Relaxed structures: La5YO9

The amount of Zr in La5YO9 was varied, by putting it in place of one La atom (site 1 of 5) in cells of 45 and 15 atoms. In each cell the atoms and the lattice relaxed.

Zr substituting for La (site 1 of 5) in La5YO9 (P3m1), 6.67% Zr, spin-polarized, relaxed in PBE (VASP):
{"group": "P31m", "cell": {"a": 6.709, "c": 18.306}, "sites": [["La", "1a", 0, 0, 0.0862], ["La", "1a", 0, 0, 0.407], ["La", "2b", "1/3", "2/3", 0.0853], ["La", "2b", "1/3", "2/3", 0.4099], ["La", "2b", "1/3", "2/3", 0.7474], ["La", "3c", 0, 0.3218, 0.584], ["La", "3c", 0, 0.3284, 0.9167], ["O", "1a", 0, 0, 0.2233], ["O", "1a", 0, 0, 0.5402], ["O", "1a", 0, 0, 0.8689], ["O", "2b", "1/3", "2/3", 0.2217], ["O", "2b", "1/3", "2/3", 0.5563], ["O", "2b", "1/3", "2/3", 0.8778], ["O", "3c", 0, 0.3125, 0.7799], ["O", "3c", 0, 0.3339, 0.1261], ["O", "3c", 0, 0.3359, 0.4497], ["O", "3c", 0, 0.6645, 0.3297], ["O", "3c", 0, 0.6703, 0.0013], ["O", "3c", 0, 0.7146, 0.6732], ["Y", "3c", 0, 0.335, 0.2485], ["Zr", "1a", 0, 0, 0.7505]]}

Zr substituting for La (site 1 of 5) in La5YO9 (P3m1), 20% Zr, relaxed in PBE (VASP):
15
Lattice="-1.9134 3.3142 0 -1.9134 -3.3142 0 0 0 18.1022" pbc="T T T"
O 0 0 0.111
La -1.913 -1.105 1.611
O -1.913 1.105 2.425
O -1.913 -1.105 4.217
Zr -1.913 1.105 4.495
O 0 0 5.812
La -1.913 -1.105 7.344
O -1.913 1.105 8.038
O -1.913 -1.105 9.858
La -1.913 1.105 10.579
O 0 0 12.115
Y -1.913 -1.105 13.566
O -1.913 1.105 14.106
O -1.913 -1.105 15.854
La -1.913 1.105 16.584
